Relaxed structures: ThNF

In ThNF, a fraction x of the F atoms was replaced by Cl. Every composition used one cell of 12 atoms with 4 of these sites, and the atoms and the lattice relaxed.

Th4N4ClF3 (Cm), relaxed in PBEsol:
{"group": "Cm", "cell": {"a": 16.076, "b": 3.953, "c": 6.854, "beta": 98.07}, "sites": [["Cl", "2a", 0.0447, 0, 0.6841], ["F", "2a", 0.0896, 0.5, 0.196], ["F", "2a", 0.4128, 0, 0.8085], ["F", "2a", 0.4175, 0.5, 0.2985], ["N", "2a", 0.1976, 0.5, 0.5695], ["N", "2a", 0.2002, 0, 0.0641], ["N", "2a", 0.3076, 0, 0.4344], ["N", "2a", 0.3087, 0.5, 0.9372], ["Th", "2a", 0.1634, 0, 0.3829], ["Th", "2a", 0.1648, 0.5, 0.8939], ["Th", "2a", 0.3458, 0.5, 0.6162], ["Th", "2a", 0.3474, 0, 0.1147]]}

Th2N2ClF (R3m), relaxed in r2SCAN:
{"group": "R3m", "cell": {"a": 4.01, "c": 24.475}, "sites": [["Cl", "3a", 0, 0, 0.6331], ["F", "3a", 0, 0, 0.392], ["N", "3a", 0, 0, 0.1254], ["N", "3a", 0, 0, 0.8646], ["Th", "3a", 0, 0, 0.2188], ["Th", "3a", 0, 0, 0.7662]]}

Th2N2ClF (R3m), relaxed in PBEsol:
{"group": "R3m", "cell": {"a": 3.976, "c": 24.222}, "sites": [["Cl", "3a", 0, 0, 0.6325], ["F", "3a", 0, 0, 0.3917], ["N", "3a", 0, 0, 0.1255], ["N", "3a", 0, 0, 0.8647], ["Th", "3a", 0, 0, 0.2194], ["Th", "3a", 0, 0, 0.7662]]}

Th4N4Cl3F (Cm), relaxed in PBEsol:
{"group": "Cm", "cell": {"a": 19.479, "b": 3.976, "c": 6.887, "beta": 95.94}, "sites": [["Cl", "2a", 0.0769, 0, 0.6996], ["Cl", "2a", 0.4161, 0, 0.7968], ["Cl", "2a", 0.4172, 0.5, 0.3006], ["F", "2a", 0.116, 0.5, 0.2108], ["N", "2a", 0.2007, 0.5, 0.5726], ["N", "2a", 0.2022, 0, 0.0657], ["N", "2a", 0.2915, 0, 0.4275], ["N", "2a", 0.2934, 0.5, 0.9307], ["Th", "2a", 0.1713, 0, 0.3887], ["Th", "2a", 0.1719, 0.5, 0.8984], ["Th", "2a", 0.3205, 0.5, 0.6048], ["Th", "2a", 0.3224, 0, 0.1038]]}

ThNCl (R-3m), relaxed in r2SCAN:
{"group": "R-3m", "cell": {"a": 4.026, "c": 29.412}, "sites": [["Cl", "6c", 0, 0, 0.3872], ["N", "6c", 0, 0, 0.1362], ["Th", "6c", 0, 0, 0.2164]]}

ThNCl (started in R-3m), relaxed in PBEsol:
{"group": "C2/m", "cell": {"a": 6.914, "b": 3.992, "c": 10.13, "beta": 103.16}, "sites": [["Cl", "4i", 0.1106, 0.5, 0.8317], ["N", "4i", 0.1366, 0, 0.4098], ["Th", "4i", 0.2158, 0, 0.6472]]}
